Relaxed structures: Ru2CoNi

Films of Ru2CoNi with (11-20) faces were cut to different thicknesses. Each has the bulk's composition, and bare surfaces. The in-plane lattice was held at the bulk's, and all atoms relaxed.

The (11-20) surface of Ru2CoNi (P-6m2), 3.9 Å film, spin-polarized, relaxed in PBEsol:
12
Lattice="8.0905 0 0 0 4.5255 0 0 0 15.6117" pbc="T T F"
Ru 2.029 0.819 6.598
Ru 6.061 0.819 6.598
Ni 0 2.205 6.643
Co 4.045 2.187 6.64
Ru 2.047 3.105 7.806
Ru 6.043 3.105 7.806
Ni 0 4.434 7.806
Co 4.045 4.447 7.806
Ru 2.029 0.819 9.013
Ru 6.061 0.819 9.013
Ni 0 2.205 8.968
Co 4.045 2.187 8.972

The (11-20) surface of Ru2CoNi (P-6m2), 5.2 Å film, spin-polarized, relaxed in PBEsol:
16
Lattice="8.0905 0 0 0 4.5255 0 0 0 16.9176" pbc="T T F"
Ru 2.05 0.804 6.579
Ru 6.04 0.804 6.579
Ni 0 2.218 6.707
Co 4.045 2.193 6.73
Ru 2.031 3.075 7.816
Ru 6.059 3.075 7.816
Ni 0 4.485 7.765
Co 4.045 4.466 7.775
Ru 2.031 0.812 9.102
Ru 6.059 0.812 9.102
Co 4.045 2.203 9.143
Ni 0 2.222 9.153
Ni 0 4.481 10.21
Co 4.045 4.456 10.188
Ru 2.05 3.067 10.339
Ru 6.04 3.067 10.339

The (11-20) surface of Ru2CoNi (P-6m2), 6.5 Å film, spin-polarized, relaxed in PBEsol:
20
Lattice="8.0905 0 0 0 4.5255 0 0 0 18.2235" pbc="T T F"
Ru 2.068 0.796 6.575
Ru 6.023 0.796 6.575
Ni 0 2.2 6.712
Co 4.045 2.253 6.676
Ru 2.04 3.066 7.769
Ru 6.05 3.066 7.769
Ni 0 4.475 7.808
Co 4.045 4.48 7.836
Ru 2.054 0.756 9.112
Ru 6.036 0.756 9.112
Ni 0 2.245 9.112
Co 4.045 2.252 9.112
Ni 0 4.475 10.416
Co 4.045 4.48 10.387
Ru 2.04 3.066 10.455
Ru 6.05 3.066 10.455
Ni 0 2.2 11.511
Co 4.045 2.253 11.547
Ru 2.068 0.796 11.648
Ru 6.023 0.796 11.648

The (11-20) surface of Ru2CoNi (P-6m2), 7.8 Å film, spin-polarized, relaxed in PBEsol:
24
Lattice="8.0905 0 0 0 4.5255 0 0 0 19.5293" pbc="T T F"
Ru 2.065 0.773 6.569
Ru 6.025 0.773 6.569
Co 4.045 2.23 6.707
Ni 0 2.18 6.75
Ru 2.044 3.058 7.779
Ru 6.047 3.058 7.779
Ni 0 4.468 7.801
Co 4.045 4.484 7.829
Ru 2.048 0.784 9.09
Ru 6.042 0.784 9.09
Co 4.045 2.278 9.149
Ni 0 2.283 9.166
Ni 0 0.02 10.363
Co 4.045 0.016 10.38
Ru 2.048 3.047 10.439
Ru 6.042 3.047 10.439
Ni 0 2.205 11.728
Co 4.045 2.221 11.701
Ru 2.044 0.795 11.75
Ru 6.047 0.795 11.75
Ni 0 4.443 12.779
Co 4.045 4.493 12.822
Ru 2.065 3.036 12.961
Ru 6.025 3.036 12.961
